Relaxed structures: Sr2O5I

Films of Sr2O5I with (001) faces were cut to different thicknesses. Each has the bulk's composition, and bare surfaces. Indices refer to the conventional cell of the ordered crystal (C2). The in-plane lattice was held at the bulk's, and all atoms relaxed.

The (001) surface of Sr2O5I (C2), 5.6 Å film, relaxed in r2SCAN (VASP):
8
Lattice="4.8173 0 0 -2.4087 5.406 0 0 0 16.5783" pbc="T T F"
O -0.083 2.917 6.551
Sr 0.024 0.482 6.92
O 2.44 0.131 7.535
I 0.088 3.685 8.289
O 1.935 3.685 8.289
O 0.032 1.834 9.043
Sr 2.433 1.482 9.658
O -0.083 4.453 10.027

The (001) surface of Sr2O5I (C2), 5.6 Å film, relaxed in PBEsol (VASP):
8
Lattice="4.7282 0 0 -2.3641 5.4285 0 0 0 16.5783" pbc="T T F"
O -0.1 2.931 6.542
Sr 0.015 0.521 6.92
O 2.387 0.142 7.535
I 0.094 3.701 8.289
O 1.964 3.701 8.289
O 0.022 1.83 9.043
Sr 2.379 1.451 9.658
O -0.1 4.47 10.036

The (001) surface of Sr2O5I (C2), 11.3 Å film, relaxed in r2SCAN (VASP):
16
Lattice="4.8173 0 0 -2.4087 5.406 0 0 0 22.2114" pbc="T T F"
O -0.043 2.932 6.533
Sr 0.012 0.494 6.944
O 2.419 0.126 7.556
I 0.09 3.684 8.264
O 1.928 3.725 8.303
O 0.03 1.862 9.023
Sr 2.428 1.524 9.752
O -0.077 4.442 10.053
O 2.331 1.208 12.158
Sr 0.019 4.126 12.459
O 2.438 3.788 13.188
O -0.481 1.924 13.908
I 2.498 1.966 13.948
O 2.419 0.118 14.655
Sr 2.421 5.155 15.267
O 2.366 2.718 15.678

The (001) surface of Sr2O5I (C2), 11.3 Å film, relaxed in PBEsol (VASP):
16
Lattice="4.7282 0 0 -2.3641 5.4285 0 0 0 22.2114" pbc="T T F"
O -0.061 2.952 6.523
Sr 0.002 0.539 6.946
O 2.364 0.143 7.555
I 0.095 3.707 8.261
O 1.955 3.749 8.297
O 0.019 1.868 9.023
Sr 2.373 1.507 9.759
O -0.086 4.47 10.063
O 2.278 1.204 12.148
Sr 0.009 4.167 12.452
O 2.383 3.805 13.189
O -0.409 1.924 13.914
I 2.459 1.966 13.95
O 2.364 0.102 14.656
Sr 2.366 5.134 15.265
O 2.303 2.721 15.689

The (001) surface of Sr2O5I (C2), 16.9 Å film, relaxed in r2SCAN (VASP):
24
Lattice="4.8173 0 0 -2.4087 5.406 0 0 0 27.8445" pbc="T T F"
O -0.043 2.911 6.527
Sr 0.02 0.471 6.935
O 2.426 0.099 7.549
I 0.102 3.66 8.259
O 1.94 3.701 8.291
O 0.038 1.838 9.01
Sr 2.437 1.504 9.746
O -0.069 4.408 10.045
O 2.356 1.222 12.141
Sr -0.008 4.137 12.484
O 2.402 3.79 13.21
O -0.506 1.964 13.922
I 2.478 1.964 13.922
O 2.402 0.139 14.635
Sr 2.401 5.198 15.361
O 2.356 2.707 15.703
O 2.34 4.927 17.799
Sr 2.437 2.425 18.098
O 0.038 2.091 18.834
O 1.94 0.228 19.553
I 0.102 0.269 19.586
O 2.426 3.83 20.296
Sr 0.02 3.458 20.91
O -0.043 1.018 21.318

The (001) surface of Sr2O5I (C2), 16.9 Å film, relaxed in PBEsol (VASP):
24
Lattice="4.7282 0 0 -2.3641 5.4285 0 0 0 27.8445" pbc="T T F"
O -0.067 2.926 6.522
Sr 0.007 0.512 6.94
O 2.37 0.112 7.55
I 0.103 3.68 8.261
O 1.964 3.721 8.289
O 0.026 1.841 9.015
Sr 2.381 1.484 9.751
O -0.08 4.436 10.06
O 2.306 1.223 12.131
Sr -0.015 4.183 12.479
O 2.352 3.813 13.211
O -0.43 1.973 13.922
I 2.445 1.973 13.922
O 2.352 0.132 14.633
Sr 2.349 5.191 15.365
O 2.306 2.722 15.714
O 2.284 4.937 17.784
Sr 2.381 2.461 18.093
O 0.026 2.104 18.829
O 1.964 0.225 19.555
I 0.103 0.265 19.584
O 2.37 3.833 20.294
Sr 0.007 3.434 20.904
O -0.067 1.019 21.322
